Relaxed structures: PbZnSeTe

Sheets with different numbers of (0001) layers were taken from layered PbZnSeTe, stacked as in the bulk. Indices refer to the conventional cell of the ordered crystal (R3m). Each sheet stands free in vacuum, and its atoms and in-plane lattice relaxed.

A sheet of PbZnSeTe (R3m), 1 layer, relaxed in PBE+D3(BJ) (GPAW):
4
Lattice="4.2485 0 0 -2.1242 3.6793 0 0 0 17.97" pbc="T T F"
Se 2.124 1.226 6.484
Pb 0 0 7.905
Zn 0 0 10.785
Te 2.124 1.226 11.492

A sheet of PbZnSeTe (R3m), 2 layers, relaxed in PBE+D3(BJ) (GPAW):
8
Lattice="4.2505 0 0 -2.1253 3.6811 0 0 0 25.9377" pbc="T T F"
Se 2.125 1.227 6.483
Pb 0 0 7.898
Zn 0 0 10.763
Te 2.125 1.227 11.463
Se 0 2.454 14.472
Pb 2.125 1.227 15.889
Zn 2.125 1.227 18.767
Te 0 2.454 19.471

A sheet of PbZnSeTe (R3m), 4 layers, relaxed in PBE+D3(BJ) (GPAW):
16
Lattice="4.2527 0 0 -2.1264 3.683 0 0 0 41.8732" pbc="T T F"
Se 2.126 1.228 6.511
Pb 0 0 7.924
Zn 0 0 10.789
Te 2.126 1.228 11.486
Se 0 2.455 14.482
Pb 2.126 1.228 15.891
Zn 2.126 1.228 18.749
Te 0 2.455 19.445
Se 0 0 22.43
Pb 0 2.455 23.839
Zn 0 2.455 26.698
Te 0 0 27.394
Se 2.126 1.228 30.389
Pb 0 0 31.804
Zn 0 0 34.681
Te 2.126 1.228 35.383
